Relaxed structures: CaMgMn2Bi4

Hydrostatic pressure was applied to CaMgMn2Bi4. The atoms and the lattice relaxed at each pressure.

CaMgMn2Bi4 (Pmm2), spin-polarized, unstable to distortion according to a learned potential, relaxed in r2SCAN (VASP):
{"group": "Pmm2", "cell": {"a": 4.463, "b": 4.465, "c": 10.989}, "sites": [["Bi", "1a", 0, 0, 0.1588], ["Bi", "1b", 0, 0.5, 0.5113], ["Bi", "1c", 0.5, 0, 0.5112], ["Bi", "1d", 0.5, 0.5, 0.8312], ["Ca", "1d", 0.5, 0.5, 0.2691], ["Mg", "1a", 0, 0, 0.7304], ["Mn", "1b", 0, 0.5, 0.9941], ["Mn", "1c", 0.5, 0, 0.994]]}

CaMgMn2Bi4 (Pmm2), spin-polarized, unstable to distortion according to a learned potential, relaxed in LDA (CP2K):
{"group": "Pmm2", "cell": {"a": 4.384, "b": 4.409, "c": 10.252}, "sites": [["Bi", "1a", 0, 0, 0.1603], ["Bi", "1b", 0, 0.5, 0.5162], ["Bi", "1c", 0.5, 0, 0.497], ["Bi", "1d", 0.5, 0.5, 0.8317], ["Ca", "1d", 0.5, 0.5, 0.2561], ["Mg", "1a", 0, 0, 0.7486], ["Mn", "1b", 0, 0.5, 0.9963], ["Mn", "1c", 0.5, 0, 0.9937]]}

CaMgMn2Bi4 (Pmm2), at 2 GPa, spin-polarized, relaxed in PBEsol (VASP):
{"group": "Pmm2", "cell": {"a": 4.4, "b": 4.403, "c": 9.844}, "sites": [["Bi", "1a", 0, 0, 0.161], ["Bi", "1b", 0, 0.5, 0.5096], ["Bi", "1c", 0.5, 0, 0.5074], ["Bi", "1d", 0.5, 0.5, 0.8237], ["Ca", "1d", 0.5, 0.5, 0.2495], ["Mg", "1a", 0, 0, 0.7666], ["Mn", "1b", 0, 0.5, 0.9913], ["Mn", "1c", 0.5, 0, 0.9909]]}

CaMgMn2Bi4 (Pmm2), at 4 GPa, spin-polarized, relaxed in PBEsol (VASP):
{"group": "Pmm2", "cell": {"a": 4.368, "b": 4.375, "c": 9.625}, "sites": [["Bi", "1a", 0, 0, 0.1642], ["Bi", "1b", 0, 0.5, 0.5089], ["Bi", "1c", 0.5, 0, 0.5063], ["Bi", "1d", 0.5, 0.5, 0.8216], ["Ca", "1d", 0.5, 0.5, 0.2476], ["Mg", "1a", 0, 0, 0.7684], ["Mn", "1b", 0, 0.5, 0.992], ["Mn", "1c", 0.5, 0, 0.991]]}

CaMgMn2Bi4 (Pmm2), at 6 GPa, spin-polarized, relaxed in PBEsol (VASP):
{"group": "Pmm2", "cell": {"a": 4.341, "b": 4.344, "c": 9.46}, "sites": [["Bi", "1a", 0, 0, 0.1666], ["Bi", "1b", 0, 0.5, 0.5069], ["Bi", "1c", 0.5, 0, 0.5072], ["Bi", "1d", 0.5, 0.5, 0.82], ["Ca", "1d", 0.5, 0.5, 0.2462], ["Mg", "1a", 0, 0, 0.7696], ["Mn", "1b", 0, 0.5, 0.9917], ["Mn", "1c", 0.5, 0, 0.9917]]}

CaMgMn2Bi4 (Pmm2), at 6 GPa, spin-polarized, relaxed in r2SCAN (VASP):
{"group": "Pmm2", "cell": {"a": 4.359, "b": 4.36, "c": 10.129}, "sites": [["Bi", "1a", 0, 0, 0.1673], ["Bi", "1b", 0, 0.5, 0.5094], ["Bi", "1c", 0.5, 0, 0.5089], ["Bi", "1d", 0.5, 0.5, 0.8207], ["Ca", "1d", 0.5, 0.5, 0.2594], ["Mg", "1a", 0, 0, 0.7492], ["Mn", "1b", 0, 0.5, 0.9926], ["Mn", "1c", 0.5, 0, 0.9925]]}

CaMgMn2Bi4 (Pmm2), at 6 GPa, spin-polarized, relaxed in LDA (CP2K):
{"group": "Pmm2", "cell": {"a": 4.318, "b": 4.319, "c": 9.505}, "sites": [["Bi", "1a", 0, 0, 0.831], ["Bi", "1b", 0, 0.5, 0.4951], ["Bi", "1c", 0.5, 0, 0.4953], ["Bi", "1d", 0.5, 0.5, 0.1774], ["Ca", "1d", 0.5, 0.5, 0.7515], ["Mg", "1a", 0, 0, 0.2381], ["Mn", "1b", 0, 0.5, 0.0058], ["Mn", "1c", 0.5, 0, 0.0058]]}
